Relaxed structures: Ti2Mn2VNiAl2

In Ti2Mn2VNiAl2, a fraction x of the V atoms was replaced by Ru. Every composition used one cell of 16 atoms with 2 of these sites, and the atoms and the lattice relaxed.

Ti2Mn2NiRuAl2 (P-4m2), spin-polarized, relaxed in r2SCAN (VASP):
{"group": "P-4m2", "cell": {"a": 4.269, "c": 5.923}, "sites": [["Al", "2g", 0, 0.5, 0.7435], ["Mn", "1b", 0.5, 0.5, 0], ["Mn", "1d", 0, 0, 0.5], ["Ni", "1a", 0, 0, 0], ["Ru", "1c", 0.5, 0.5, 0.5], ["Ti", "2g", 0, 0.5, 0.2634]]}

Ti2Mn2NiRuAl2 (P-4m2), spin-polarized, relaxed in PBEsol (Quantum ESPRESSO):
{"group": "P-4m2", "cell": {"a": 4.193, "c": 5.844}, "sites": [["Al", "2g", 0, 0.5, 0.7521], ["Mn", "1b", 0.5, 0.5, 0], ["Mn", "1d", 0, 0, 0.5], ["Ni", "1a", 0, 0, 0], ["Ru", "1c", 0.5, 0.5, 0.5], ["Ti", "2g", 0, 0.5, 0.2546]]}
